Relaxed structures: CrSbSe3

In CrSbSe3, one Cr atom in 8 was replaced by Ti, Ni or Zn. All runs used one cell of 40 atoms, in which the atoms and the lattice relaxed.

CrSbSe3 (Pnma), spin-polarized, relaxed in r2SCAN:
{"group": "Pnma", "cell": {"a": 9.37, "b": 3.817, "c": 13.559}, "sites": [["Cr", "4c", 0.1545, 0.75, 0.0441], ["Sb", "4c", 0.0357, 0.75, 0.6557], ["Se", "4c", 0.0003, 0.25, 0.1065], ["Se", "4c", 0.1753, 0.75, 0.4844], ["Se", "4c", 0.2156, 0.25, 0.7108]]}

CrSbSe3 (Pnma), spin-polarized, relaxed in PBEsol:
{"group": "Pnma", "cell": {"a": 9.063, "b": 3.782, "c": 13.114}, "sites": [["Cr", "4c", 0.1605, 0.75, 0.0431], ["Sb", "4c", 0.0181, 0.75, 0.6611], ["Se", "4c", 0.0045, 0.25, 0.107], ["Se", "4c", 0.1712, 0.75, 0.4823], ["Se", "4c", 0.2125, 0.25, 0.7127]]}

Ti substituting for Cr in CrSbSe3 (Pnma), 1 in 8, spin-polarized, relaxed in r2SCAN:
40
Lattice="0 -7.6523 0 9.3596 0 -0.0168 -0.0235 3.8262 13.6673" pbc="T T T"
Se 3.038 -4.783 0.209
Se 3.038 -0.956 0.209
Cr 7.923 -4.779 0.584
Cr 7.923 -0.96 0.584
Se 0.006 -2.87 1.448
Se -0.001 -6.696 1.453
Sb 5.008 -6.696 2.017
Sb 5.016 -2.87 2.111
Se 6.689 -4.794 2.838
Se 6.689 -0.945 2.838
Se 2.007 -4.783 3.983
Se 2.007 -0.956 3.983
Sb 0.329 -2.87 4.755
Sb 0.317 0.957 4.769
Se 4.648 0.957 5.262
Se 4.682 -2.87 5.361
Cr 3.239 -4.772 6.224
Cr 3.239 -0.967 6.224
Se 7.764 -4.774 6.607
Se 7.764 -0.966 6.607
Se 1.682 -2.87 7.047
Se 1.661 0.957 7.053
Cr 6.117 -2.87 7.416
Ti 5.971 0.957 7.352
Se 4.658 -4.741 8.309
Se 4.658 -0.999 8.309
Sb 8.998 -4.791 8.96
Sb 8.998 -0.948 8.96
Se 7.325 -2.87 9.697
Se 7.324 0.957 9.721
Se 2.627 -2.87 10.815
Se 2.638 0.957 10.796
Sb 4.314 -0.958 11.557
Sb 4.314 2.871 11.557
Se -0.021 -0.957 12.22
Se -0.021 2.87 12.22
Cr 1.413 -2.87 13.072
Cr 1.414 0.957 13.063
Se 6.315 -2.87 13.404
Se 6.292 0.957 13.449

Ti substituting for Cr in CrSbSe3 (Pnma), 1 in 8, spin-polarized, relaxed in PBEsol:
40
Lattice="0 -7.5303 0 9.0064 0 -0.03 -0.0425 3.7652 13.2952" pbc="T T T"
Se 2.955 -4.706 0.206
Se 2.955 -0.942 0.206
Cr 7.576 -4.698 0.562
Cr 7.576 -0.95 0.562
Se 8.991 -6.589 1.398
Se -0.004 -2.824 1.424
Sb 4.653 -6.589 1.99
Sb 4.666 -2.824 2.16
Se 6.43 -4.723 2.786
Se 6.43 -0.925 2.786
Se 1.942 -4.703 3.832
Se 1.942 -0.944 3.832
Sb 0.163 -2.824 4.519
Sb 0.162 0.941 4.499
Se 4.46 0.941 5.043
Se 4.501 -2.824 5.206
Cr 3.097 -4.715 6.059
Cr 3.097 -0.933 6.059
Se 7.468 -4.704 6.425
Se 7.468 -0.943 6.425
Se 1.586 -2.824 6.839
Se 1.547 0.941 6.841
Ti 5.72 0.941 7.116
Cr 5.938 -2.824 7.212
Se 4.468 -4.659 8.116
Se 4.468 -0.989 8.116
Sb 8.812 -4.723 8.81
Sb 8.812 -0.925 8.81
Se 7.048 -2.824 9.462
Se 7.022 0.941 9.457
Se 2.515 -2.824 10.488
Se 2.519 0.941 10.467
Sb 4.292 -0.938 11.18
Sb 4.292 2.821 11.18
Se -0.032 -0.94 11.877
Se -0.032 2.823 11.877
Cr 1.381 -2.824 12.712
Cr 1.381 0.941 12.702
Se 6.025 -2.824 13.01
Se 5.984 0.941 13.084

Ni substituting for Cr in CrSbSe3 (Pnma), 1 in 8, spin-polarized, relaxed in r2SCAN:
40
Lattice="0 -7.6397 0 9.3327 0 -0.0124 -0.0179 3.8199 13.5056" pbc="T T T"
Se 3.025 -4.786 0.193
Se 3.025 -0.944 0.193
Cr 7.882 -4.766 0.588
Cr 7.882 -0.964 0.588
Se 9.324 -6.685 1.425
Se 9.322 -2.865 1.435
Sb 4.973 -6.685 2.046
Sb 4.971 -2.865 2.103
Se 6.654 -4.778 2.841
Se 6.654 -0.952 2.841
Se 2.012 -4.759 3.93
Se 2.012 -0.971 3.93
Sb 0.342 0.955 4.61
Sb 0.269 -2.865 4.768
Se 4.653 -2.865 5.32
Se 4.707 0.955 5.445
Cr 3.221 -4.779 6.184
Cr 3.221 -0.951 6.184
Se 7.697 -4.77 6.502
Se 7.697 -0.96 6.502
Se 1.644 -2.865 7.024
Se 1.619 0.955 6.97
Cr 6.137 -2.865 7.337
Ni 6.084 0.955 7.385
Se 4.711 -4.773 8.202
Se 4.711 -0.956 8.202
Sb 9.017 -4.784 8.805
Sb 9.017 -0.946 8.805
Se 7.265 0.955 9.473
Se 7.356 -2.865 9.584
Se 2.626 -2.865 10.627
Se 2.625 0.955 10.641
Sb 4.32 -0.954 11.356
Sb 4.32 2.864 11.356
Se 9.298 -0.939 12.046
Se 9.298 2.849 12.046
Cr 1.409 -2.865 12.892
Cr 1.415 0.955 12.91
Se 6.273 -2.865 13.27
Se 6.273 0.955 13.281

Ni substituting for Cr in CrSbSe3 (Pnma), 1 in 8, spin-polarized, relaxed in PBEsol:
40
Lattice="0 -7.5528 0 9.0275 0 -0.0015 -0.0021 3.7764 13.0677" pbc="T T T"
Se 2.955 -4.733 0.228
Se 2.955 -0.931 0.228
Cr 7.573 -4.715 0.564
Cr 7.573 -0.949 0.564
Se 8.993 -6.609 1.38
Se 8.982 -2.832 1.409
Sb 4.658 -6.609 2.137
Sb 4.66 -2.832 2.129
Se 6.432 -4.717 2.789
Se 6.432 -0.948 2.789
Se 1.933 -4.703 3.768
Se 1.933 -0.962 3.768
Sb 0.194 0.944 4.386
Sb 0.097 -2.832 4.533
Se 4.478 -2.832 5.134
Se 4.527 0.944 5.217
Cr 3.083 -4.728 5.985
Cr 3.083 -0.936 5.985
Se 7.459 -4.735 6.287
Se 7.459 -0.93 6.287
Se 1.567 -2.832 6.789
Se 1.545 0.944 6.764
Cr 5.97 -2.832 7.095
Ni 5.955 0.944 7.107
Se 4.589 -4.735 7.913
Se 4.589 -0.929 7.913
Sb 8.868 -4.723 8.612
Sb 8.868 -0.942 8.612
Se 7.058 0.944 9.194
Se 7.115 -2.832 9.317
Se 2.61 -2.832 10.246
Se 2.6 0.944 10.285
Sb 4.363 -0.942 10.969
Sb 4.363 2.831 10.969
Se 0.016 -0.926 11.653
Se 0.016 2.814 11.653
Cr 1.434 -2.832 12.467
Cr 1.438 0.944 12.507
Se 6.048 0.944 12.836
Se 6.041 -2.832 12.855

Zn substituting for Cr in CrSbSe3 (Pnma), 1 in 8, spin-polarized, relaxed in r2SCAN:
40
Lattice="0 -7.6898 0 9.358 0 -0.0144 -0.0205 3.8449 13.5242" pbc="T T T"
Se 3.018 -4.806 0.216
Se 3.018 -0.962 0.216
Cr 7.896 -4.801 0.577
Cr 7.896 -0.966 0.577
Se 9.324 -6.729 1.434
Se 9.325 -2.884 1.412
Sb 4.99 -2.884 2.123
Sb 5.001 -6.729 2.169
Se 6.691 -4.796 2.842
Se 6.691 -0.971 2.842
Se 1.989 -4.758 3.921
Se 1.989 -1.009 3.921
Sb 0.398 0.961 4.583
Sb 0.164 -2.884 4.881
Se 4.689 -2.884 5.285
Se 4.667 0.961 5.295
Cr 3.241 -4.799 6.129
Cr 3.241 -0.969 6.129
Se 7.8 -4.73 6.449
Se 7.8 -1.038 6.449
Se 1.709 -2.884 6.999
Se 1.666 0.961 6.953
Cr 6.177 -2.884 7.319
Zn 5.855 0.961 7.53
Se 4.656 -4.68 8.217
Se 4.656 -1.087 8.217
Sb 9.078 -4.805 8.749
Sb 9.078 -0.962 8.749
Se 7.416 -2.884 9.563
Se 7.438 0.961 9.556
Se 2.604 -2.884 10.7
Se 2.641 0.961 10.664
Sb 4.307 -0.972 11.407
Sb 4.307 2.895 11.407
Se 9.335 -0.958 12.086
Se 9.335 2.88 12.086
Cr 1.403 0.961 12.934
Cr 1.403 -2.884 12.95
Se 6.283 -2.884 13.324
Se 6.291 0.961 13.304

Zn substituting for Cr in CrSbSe3 (Pnma), 1 in 8, spin-polarized, relaxed in PBEsol:
40
Lattice="0 -7.5914 0 9.0916 0 -0.0189 -0.0271 3.7957 13.0733" pbc="T T T"
Se 2.97 -4.742 0.243
Se 2.97 -0.951 0.243
Cr 7.619 -4.741 0.523
Cr 7.619 -0.953 0.523
Se 9.011 -6.642 1.393
Se 9.02 -2.847 1.379
Sb 4.7 -2.847 2.081
Sb 4.705 -6.642 2.161
Se 6.474 -4.734 2.752
Se 6.474 -0.96 2.752
Se 1.923 -4.713 3.744
Se 1.923 -0.981 3.744
Sb 0.228 0.949 4.398
Sb 0.077 -2.847 4.581
Se 4.515 -2.847 5.108
Se 4.494 0.949 5.1
Cr 3.099 -4.74 5.937
Cr 3.099 -0.953 5.937
Se 7.565 -4.685 6.226
Se 7.565 -1.009 6.226
Se 1.618 -2.847 6.765
Se 1.59 0.949 6.761
Cr 6.018 -2.847 7.083
Zn 5.878 0.949 7.231
Se 4.547 -4.64 7.95
Se 4.547 -1.054 7.95
Sb 8.935 -4.742 8.537
Sb 8.935 -0.951 8.537
Se 7.197 -2.847 9.29
Se 7.267 0.949 9.354
Se 2.525 -2.847 10.327
Se 2.561 0.949 10.291
Sb 4.311 -0.964 10.938
Sb 4.311 2.862 10.938
Se 0.016 -0.95 11.685
Se 0.016 2.848 11.685
Cr 1.41 0.949 12.532
Cr 1.406 -2.847 12.554
Se 6.072 -2.847 12.823
Se 6.078 0.949 12.803
